Relaxed structures: NiPS3

Shear strain was applied to NiPS3 between [010] and [001]. The strain is the decrease of the right angle between them, in hundredths of a radian. Indices refer to the conventional cell of the ordered crystal (C2/m). Only the atoms relaxed in the strained cells.

NiPS3 (C2/m), +1.8% shear strain between [010] and [001], spin-polarized, relaxed in rev-vdW-DF2 (VASP):
{"group": "P-1", "cell": {"a": 5.772, "b": 5.783, "c": 6.533, "alpha": 73.01, "beta": 82.49, "gamma": 60.24}, "sites": [["Ni", "2i", 0.334, 0.3333, 0], ["P", "2i", 0.0034, 0.9396, 0.175], ["S", "2i", 0.0047, 0.2649, 0.2413], ["S", "2i", 0.3431, 0.0825, 0.7587], ["S", "2i", 0.3512, 0.5707, 0.2418]]}

NiPS3 (C2/m), +3.6% shear strain between [010] and [001], spin-polarized, relaxed in rev-vdW-DF2 (VASP):
{"group": "P-1", "cell": {"a": 5.76, "b": 5.783, "c": 6.534, "alpha": 73.01, "beta": 83.37, "gamma": 60.47}, "sites": [["Ni", "2i", 0.3341, 0.3335, 0.9999], ["P", "2i", 0.0068, 0.9379, 0.1751], ["S", "2i", 0.0094, 0.2625, 0.2414], ["S", "2i", 0.339, 0.0848, 0.7589], ["S", "2i", 0.3553, 0.5688, 0.2419]]}

NiPS3 (C2/m), +5.4% shear strain between [010] and [001], spin-polarized, relaxed in rev-vdW-DF2 (VASP):
{"group": "P-1", "cell": {"a": 5.747, "b": 5.783, "c": 6.535, "alpha": 73.0, "beta": 84.26, "gamma": 60.7}, "sites": [["Ni", "2i", 0.3338, 0.3335, 0], ["P", "2i", 0.0101, 0.9362, 0.1751], ["S", "2i", 0.014, 0.2601, 0.2415], ["S", "2i", 0.335, 0.0872, 0.7592], ["S", "2i", 0.3594, 0.567, 0.242]]}
